Crystal record: CoPt3Sn4 (R3m)

This crystal was modelled from CoNi3Si4 (R3; itself made from NiSi by substitution) by replacing Si by Sn, then replacing Ni by Pt.

We optimised the atoms and lattice with plane-wave PBEsol, keeping the symmetry.

Computing times, on virtual CPUs of a shared Intel Xeon (Granite Rapids) server
Method | k-points | One run
PBEsol | 8×8×8 | 5.1 min on 1 CPU
r2SCAN | 8×8×8 | 2.9 min on 1 CPU
One run is the wall time to compute the 8-atom cell from scratch, at fixed geometry with those k-points, plus any analysis of its bands, orbitals and charges, which differs between methods.

An atom moved by 1.0 Å as the cell relaxed, so its bonds may not be those that it was built with. The cell's proportions changed by 41% as it relaxed. A machine-learned potential finds that this structure, once disturbed, distorts and gains at least 55 meV per atom. The density of states is a broadened average over interpolated bands, and can be 20% or more from the value at the Fermi level itself. The properties listed below are for a state with no moment on Co.

The crystal is trigonal (R3m). Its primitive cell in JSON:
{"lattice_angstrom": [[4.1671, 2.4059, 2.4162], [-4.1671, 2.4059, 2.4162], [0.0, -4.8118, 2.4162]], "species": ["Sn", "Sn", "Sn", "Sn", "Co", "Pt", "Pt", "Pt"], "fractional": [[0.7208, 0.7208, 0.7208], [0.8456, 0.2395, 0.2396], [0.2395, 0.2396, 0.8456], [0.2396, 0.8456, 0.2395], [0.3582, 0.3582, 0.3582], [0.203, 0.6967, 0.6967], [0.6967, 0.6967, 0.203], [0.6967, 0.203, 0.6967]]}

Method | Formation energy (eV/atom) | Volume per atom (Å³) | Density of states at E_F (states/eV per atom)
PBEsol | −0.296 | 18.17 | 0.51

It has no band gap in PBEsol, and the states at the Fermi level are mainly Co d and Pt d. The machine-learned potential MACE-MPA-0 has no result, as it relaxes the parent to another structure.